Orthorhombic Eu2ReB2 from first principles

The starting structure is that of Ho2ReC2 (Pnma), with Ho replaced by Eu, and C replaced by B.

Method
VASP relaxed the atoms and the lattice in PBE+U, with PBE PAW potentials (B, Eu, Re), a 520 eV cutoff, Gaussian smearing of 0.1 eV, U = 6 eV on Eu f and 4×5×3 k-points along the computed cell's own vectors. The spins are collinear and spin–orbit coupling is left out, so no moment has an orbital part. An atom's moment is the part within a sphere round it, so the atoms' moments needn't add up to the cell's.

Computing times, on virtual CPUs of a shared server
Method | k-points | Work | Runs | Total CPU time
PBE+U (VASP) | 4×5×3 | 1 cell of 20 atoms, relaxed | 6 | 85 h
A total includes any relaxation, mostly from another method's geometry, and further runs for band edges, spin states, other properties or references, whose cells and meshes can differ.

The PBE+U formation energy is against the pure elements, each relaxed by the same method, and has no fitted corrections. In a test on known compounds, such values lay typically 0.05 eV per atom from measured enthalpies, and over 0.18 in one case of ten.

Results
Property | Method and value
Net spin moment of the 20-atom cell | PBE+U gives 57.73 μB
Formation energy | PBE+U gives 0.297 eV/atom
Volume | PBE+U gives 21.66 Å³ per atom

In PBE+U the state given has parallel spins, and no gap or one of under 0.1 eV. Its spins started with sizes of 7 μB on Eu. The crystal was relaxed from a start with parallel spins. No other order was tried, so the true one is left open. The relaxation kept the symmetry of the atoms and their starting spins. Any distortions of under 0.02 Å were then averaged out.

As the formation energy is positive, the crystal is unstable against its elements in this method.

Structure
The crystal is orthorhombic, Pnma (No. 62), with a = 7.055 Å, b = 5.552 Å, c = 11.059 Å. These and the sites are of the conventional cell, and the computed one has 20 atoms.

Element | Site | Position | Spin moment in PBE+U (μB)
B | 4c | 0.2188, 1/4, 0.0238 | 0.07
B | 4c | 0.0195, 1/4, 0.7435 | 0.06
Eu | 4c | 0.4832, 1/4, 0.2344 | 6.73
Eu | 4c | 0.2195, 3/4, 0.0395 | 6.72
Re | 4c | 0.2401, 3/4, 0.3468 | −0.21